Monoclinic Mg2ZrSnN4 from first principles

This crystal was derived from Mg2ZrTiN4 (P2/m) by replacing Ti by Sn.

Structure relaxed by r2SCAN in the program VASP. Also run on that structure: the hybrid HSE06 (VASP) and RPA@r2SCAN (VASP). Relaxed separately: PBEsol (VASP).

Computing times, on virtual CPUs of a shared Intel Xeon server
Method | k-points | One run
r2SCAN (VASP) | 8×12×8 | not given
r2SCAN (GPAW) | 8×12×8 | 15 min on 8 CPUs
PBEsol (VASP) | 8×12×8 | not given
LAK (VASP) | 8×12×8 | not given
MS-PBEl (VASP) | 8×12×8 | not given
r2SCANh (VASP) | 4×7×4 | not given
HSE06 (VASP) | 4×7×4 | not given
RPA@r2SCAN (VASP) | n/a | not given
One run is the wall time to compute the 8-atom cell from scratch, at fixed geometry with those k-points, plus any analysis of its bands, orbitals and charges, which differs between methods. The RPA's time for a cell covers about twenty starts of its program, on the primitive cell and several k-meshes, which count as one run.

The RPA's numerical error is about 5 meV per atom in a crystal with a clear gap and 15 in one without, or at times three times that, so it doesn't resolve smaller differences.

data_Mg2ZrSnN4
_symmetry_space_group_name_H-M 'P2/m'
_symmetry_Int_Tables_number 10
_cell_length_a 5.499
_cell_length_b 3.191
_cell_length_c 5.502
_cell_angle_alpha 90
_cell_angle_beta 109.93
_cell_angle_gamma 90
loop_
_atom_site_label
_atom_site_fract_x
_atom_site_fract_y
_atom_site_fract_z
N1 0.2427 0 0.7434
N2 0.2571 0.5 0.2583
Mg1 0 0 0
Mg2 0.5 0.5 0
Sn1 0.5 0 0.5
Zr1 0 0.5 0.5

Mg has 6 N at 2.25 to 2.28 Å; Zr has 6 N at 2.21 to 2.25 Å; Sn has 6 N at 2.21 to 2.26 Å.

Band gap (eV): r2SCAN gives 1.98, HSE06 gives 2.66, PBEsol gives 1.45
Formation energy (eV/atom): r2SCAN gives −1.020, PBEsol gives −0.937, RPA@r2SCAN gives −0.937
Volume per atom (Å³): r2SCAN gives 11.34, PBEsol gives 11.29
Harmonic-mean electron mass (m_e): r2SCAN gives 0.475, PBEsol gives 0.468
Harmonic-mean hole mass (m_e): r2SCAN gives 0.77, PBEsol gives 0.73

In r2SCAN the gap is indirect; the valence edge is mainly N p; the conduction edge is mainly Zr d and Sn s.

At 0 K, the machine-learned potential SevenNet-0 finds no imaginary vibration in a supercell of 16 atoms.